Relaxed structures: Mg3YCu8

One point defect at a time was put into Mg3YCu8: Mg vacancy (next to 12 Cu, 1 Mg and 3 Y); Mg-on-Cu antisite (site 1 of 4); Cu vacancy (site 3 of 4). The perfect cell has 36 atoms. Its lattice was held, and the atoms relaxed.

Mg3YCu8 (P1), relaxed in r2SCAN:
36
Lattice="-0.007 8.6231 0.0038 -7.4713 -4.3055 0.0038 -0.004 -2.8707 8.2171" pbc="T T T"
Y -4.983 0.003 0.005
Y -2.495 4.312 0.005
Y -0.007 8.622 0.005
Cu -4.98 -2.869 0.556
Cu -7.476 1.444 0.56
Cu -2.492 1.44 0.556
Mg -2.491 -1.436 1.227
Mg -4.987 2.878 1.231
Mg -0.003 2.874 1.227
Cu -6.222 -3.584 2.624
Cu -4.984 -1.439 2.624
Cu -6.238 0.728 2.626
Cu -3.734 0.725 2.624
Cu -1.255 0.724 2.622
Cu -2.496 2.87 2.624
Cu -3.75 5.037 2.626
Cu -1.246 5.035 2.624
Cu -0.008 7.18 2.624
Mg -2.494 -1.433 4.189
Mg -4.989 2.88 4.192
Mg -0.006 2.876 4.189
Cu -4.987 0.007 4.641
Cu -0.004 0.003 4.637
Cu -2.499 4.317 4.641
Mg -4.985 -2.866 5.059
Mg -2.497 1.444 5.059
Mg -0.009 5.753 5.059
Cu -6.231 -5.022 6.656
Cu -2.495 -2.87 6.652
Cu -6.231 -0.71 6.659
Cu -3.743 -0.713 6.656
Cu -1.248 -0.714 6.655
Cu -4.99 1.444 6.656
Cu -0.006 1.439 6.652
Cu -3.743 3.6 6.659
Cu -1.255 3.597 6.656

Mg3YCu8 (P1), relaxed in PBEsol:
36
Lattice="-0.0049 8.5835 0.0028 -7.4359 -4.2875 0.0028 -0.0031 -2.8584 8.1613" pbc="T T T"
Y -4.959 0.001 0.005
Y -2.482 4.292 0.005
Y -0.005 8.582 0.005
Cu -4.957 -2.857 0.55
Cu -2.48 1.433 0.55
Cu -0.003 5.723 0.55
Mg -2.479 -1.43 1.197
Mg -4.961 2.863 1.2
Mg -0.002 2.86 1.197
Cu -6.193 -3.57 2.602
Cu -4.96 -1.433 2.602
Cu -6.206 0.722 2.603
Cu -3.716 0.721 2.602
Cu -1.247 0.719 2.6
Cu -2.483 2.857 2.602
Cu -3.729 5.013 2.603
Cu -1.239 5.011 2.602
Cu -0.006 7.148 2.602
Mg -2.481 -1.428 4.155
Mg -4.963 2.865 4.158
Mg -0.004 2.863 4.155
Cu -4.962 0.005 4.611
Cu -0.003 0.003 4.608
Cu -2.485 4.296 4.611
Mg -4.96 -2.855 5.033
Mg -2.483 1.436 5.033
Mg -0.006 5.726 5.033
Cu -6.201 -5.001 6.618
Cu -2.482 -2.858 6.615
Cu -6.2 -0.709 6.62
Cu -3.724 -0.711 6.618
Cu -1.241 -0.711 6.618
Cu -4.964 1.435 6.618
Cu -0.005 1.432 6.615
Cu -3.723 3.582 6.62
Cu -1.247 3.58 6.618

A neutral Mg vacancy (next to 12 Cu, 1 Mg and 3 Y) in Mg3YCu8 (P1), 36-atom cell, relaxed in r2SCAN:
35
Lattice="-0.007 8.6231 0.0038 -7.4713 -4.3055 0.0038 -0.004 -2.8707 8.2171" pbc="T T T"
Y -5.247 -0.147 0.115
Y -0.001 0.289 0.103
Y -2.232 4.163 0.113
Cu -4.834 -2.953 0.566
Cu -2.64 1.357 0.567
Cu -7.475 1.604 0.562
Mg -2.494 -1.434 1.142
Mg -4.984 2.881 1.146
Cu -6.162 -3.604 2.642
Cu -3.773 0.717 2.635
Cu -1.314 0.704 2.64
Cu -3.711 5.029 2.637
Cu -0.008 7.209 2.61
Cu -4.934 -1.467 2.664
Cu -6.244 0.776 2.663
Cu -2.546 2.843 2.665
Cu -1.24 5.083 2.662
Mg -7.476 -1.438 3.84
Mg -2.5 -1.436 4.161
Mg -4.981 2.877 4.165
Cu -0.003 0.008 4.586
Cu -4.995 0.003 4.664
Cu -2.491 4.312 4.664
Mg -4.989 -2.845 5.111
Mg -2.493 1.465 5.11
Mg -0.008 5.7 5.107
Cu -6.205 -5.034 6.545
Cu -1.274 -0.724 6.544
Cu -0.007 1.487 6.516
Cu -2.528 -2.879 6.701
Cu -6.247 -0.676 6.69
Cu -3.771 -0.74 6.704
Cu -4.955 1.434 6.705
Cu -3.715 3.572 6.707
Cu -1.24 3.632 6.689

A neutral Mg vacancy (next to 12 Cu, 1 Mg and 3 Y) in Mg3YCu8 (P1), 36-atom cell, relaxed in PBEsol:
35
Lattice="-0.0049 8.5835 0.0028 -7.4359 -4.2875 0.0028 -0.0031 -2.8584 8.1613" pbc="T T T"
Y -5.206 -0.138 0.111
Y -0.001 0.271 0.1
Y -2.235 4.152 0.11
Cu -4.827 -2.931 0.559
Cu -2.61 1.359 0.56
Cu -0.003 5.864 0.553
Mg -2.482 -1.428 1.12
Mg -4.959 2.866 1.123
Cu -6.139 -3.588 2.618
Cu -4.913 -1.459 2.637
Cu -3.751 0.713 2.613
Cu -1.3 0.701 2.616
Cu -6.211 0.767 2.637
Cu -2.529 2.832 2.637
Cu -3.694 5.005 2.615
Cu -1.234 5.056 2.636
Cu -0.006 7.174 2.591
Mg -7.439 -1.434 3.804
Mg -2.486 -1.43 4.131
Mg -4.957 2.863 4.134
Cu -4.968 0.001 4.63
Cu -0.003 0.006 4.564
Cu -2.478 4.292 4.63
Mg -4.968 -2.832 5.081
Mg -2.476 1.459 5.08
Mg -0.006 5.672 5.077
Cu -6.177 -5.012 6.52
Cu -1.265 -0.722 6.519
Cu -0.005 1.476 6.494
Cu -6.214 -0.677 6.646
Cu -1.233 3.612 6.645
Cu -2.514 -2.867 6.657
Cu -3.75 -0.736 6.66
Cu -4.931 1.426 6.66
Cu -3.697 3.556 6.661

A neutral Mg-on-Cu antisite (site 1 of 4) in Mg3YCu8 (P1), 36-atom cell, relaxed in r2SCAN:
36
Lattice="-0.007 8.6231 0.0038 -7.4713 -4.3055 0.0038 -0.004 -2.8707 8.2171" pbc="T T T"
Cu -4.989 -2.869 0.557
Mg -7.475 1.441 0.582
Cu -2.484 1.441 0.557
Mg -2.496 -1.434 1.261
Mg -4.981 2.88 1.266
Mg -0.003 2.868 1.259
Cu -6.225 -3.581 2.622
Cu -4.979 -1.44 2.621
Cu -3.723 0.722 2.611
Cu -1.253 0.727 2.62
Cu -2.501 2.87 2.621
Cu -3.76 5.034 2.613
Cu -6.213 0.715 2.688
Cu -1.271 5.023 2.686
Cu -0.008 7.199 2.677
Mg -2.491 -1.435 4.199
Mg -4.992 2.878 4.204
Mg -0.005 2.88 4.19
Cu -4.933 0 4.644
Cu -0.004 0.017 4.64
Cu -2.553 4.31 4.644
Mg -4.994 -2.861 5.048
Mg -2.488 1.449 5.048
Mg -0.009 5.743 5.057
Cu -6.224 -5.007 6.637
Cu -2.478 -2.869 6.631
Cu -6.219 -0.702 6.619
Cu -1.256 -0.699 6.636
Cu -5.006 1.445 6.635
Cu -0.006 1.436 6.627
Cu -1.267 3.605 6.616
Cu -3.744 -0.73 6.654
Cu -3.743 3.583 6.657
Y -4.898 -2.916 8.193
Y -0.004 -2.775 8.188
Y -2.588 1.394 8.193

A neutral Mg-on-Cu antisite (site 1 of 4) in Mg3YCu8 (P1), 36-atom cell, relaxed in PBEsol:
36
Lattice="-0.0049 8.5835 0.0028 -7.4359 -4.2875 0.0028 -0.0031 -2.8584 8.1613" pbc="T T T"
Cu -4.966 -2.857 0.55
Cu -2.471 1.433 0.55
Mg -0.003 5.721 0.569
Mg -2.489 -1.425 1.231
Mg -0.002 2.849 1.227
Mg -4.951 2.868 1.234
Cu -6.195 -3.568 2.599
Cu -4.956 -1.433 2.599
Cu -3.707 0.719 2.588
Cu -1.245 0.721 2.598
Cu -2.486 2.857 2.599
Cu -3.738 5.011 2.589
Cu -6.184 0.711 2.668
Cu -1.261 5 2.666
Cu -0.006 7.163 2.656
Mg -2.477 -1.43 4.167
Mg -4.967 2.863 4.17
Mg -0.004 2.867 4.153
Cu -4.905 -0.001 4.613
Cu -0.003 0.015 4.609
Cu -2.542 4.289 4.612
Mg -4.969 -2.85 5.021
Mg -2.475 1.44 5.021
Mg -0.007 5.716 5.033
Cu -6.195 -4.987 6.602
Cu -2.467 -2.859 6.598
Cu -6.189 -0.702 6.575
Cu -3.725 -0.726 6.62
Cu -1.247 -0.697 6.602
Cu -4.979 1.435 6.6
Cu -0.005 1.429 6.585
Cu -3.722 3.567 6.622
Cu -1.258 3.587 6.573
Y -4.879 -2.902 8.138
Y -0.003 -2.769 8.135
Y -2.568 1.389 8.138

A neutral Cu vacancy (site 3 of 4) in Mg3YCu8 (P1), 36-atom cell, relaxed in r2SCAN:
35
Lattice="-0.007 8.6231 0.0038 -7.4713 -4.3055 0.0038 -0.004 -2.8707 8.2171" pbc="T T T"
Cu -4.991 -2.879 0.542
Cu -7.417 1.406 0.587
Cu -2.487 1.455 0.558
Mg -0.009 2.835 1.206
Mg -4.958 2.9 1.198
Mg -2.535 -1.41 1.316
Cu -6.223 -3.598 2.602
Cu -4.994 -1.446 2.634
Cu -3.746 0.734 2.632
Cu -1.253 0.725 2.613
Cu -2.487 2.882 2.624
Cu -3.748 5.035 2.616
Cu -1.24 5.038 2.629
Cu -0.009 7.185 2.606
Cu -6.226 0.721 2.654
Mg -2.494 -1.454 4.225
Mg -4.973 2.892 4.172
Mg -0.017 2.886 4.194
Cu -0.011 0.031 4.637
Cu -5.004 -0.013 4.665
Cu -2.486 4.315 4.668
Mg -5.002 -2.867 5.048
Mg -2.52 1.423 5.026
Mg -7.464 1.485 5.031
Cu -2.525 -2.872 6.643
Cu -3.756 3.623 6.64
Cu -6.253 -5.052 6.659
Cu -7.45 -2.857 6.67
Cu -6.225 -0.74 6.679
Cu -3.727 -0.676 6.685
Cu -1.251 -0.708 6.652
Cu -4.993 1.446 6.651
Y -4.981 -2.878 8.22
Y -2.448 1.518 8.19
Y -0.058 5.671 8.177

A neutral Cu vacancy (site 3 of 4) in Mg3YCu8 (P1), 36-atom cell, relaxed in PBEsol:
35
Lattice="-0.0049 8.5835 0.0028 -7.4359 -4.2875 0.0028 -0.0031 -2.8584 8.1613" pbc="T T T"
Y -4.958 -0.004 0.002
Cu -4.965 -2.864 0.538
Cu -7.393 1.404 0.571
Cu -2.475 1.445 0.551
Mg -0.007 2.827 1.182
Mg -4.936 2.882 1.175
Mg -2.518 -1.407 1.269
Cu -6.192 -3.583 2.583
Cu -4.967 -1.44 2.61
Cu -6.198 0.717 2.628
Cu -3.727 0.728 2.608
Cu -1.245 0.721 2.593
Cu -2.474 2.867 2.605
Cu -3.726 5.01 2.595
Cu -1.234 5.014 2.607
Cu -0.008 7.152 2.585
Mg -4.949 2.875 4.142
Mg -2.481 -1.446 4.185
Mg -0.014 2.871 4.163
Cu -4.978 -0.015 4.63
Cu -0.009 0.029 4.608
Cu -2.47 4.293 4.638
Mg -4.974 -2.856 5.022
Mg -2.502 1.419 5.005
Mg -7.429 1.47 5.009
Cu -6.22 -5.026 6.621
Cu -2.504 -2.864 6.611
Cu -7.422 -2.844 6.63
Cu -6.2 -0.733 6.637
Cu -3.711 -0.68 6.643
Cu -1.243 -0.707 6.614
Cu -4.966 1.437 6.613
Cu -3.727 3.602 6.609
Y -2.44 1.497 8.14
Y -0.046 5.655 8.128
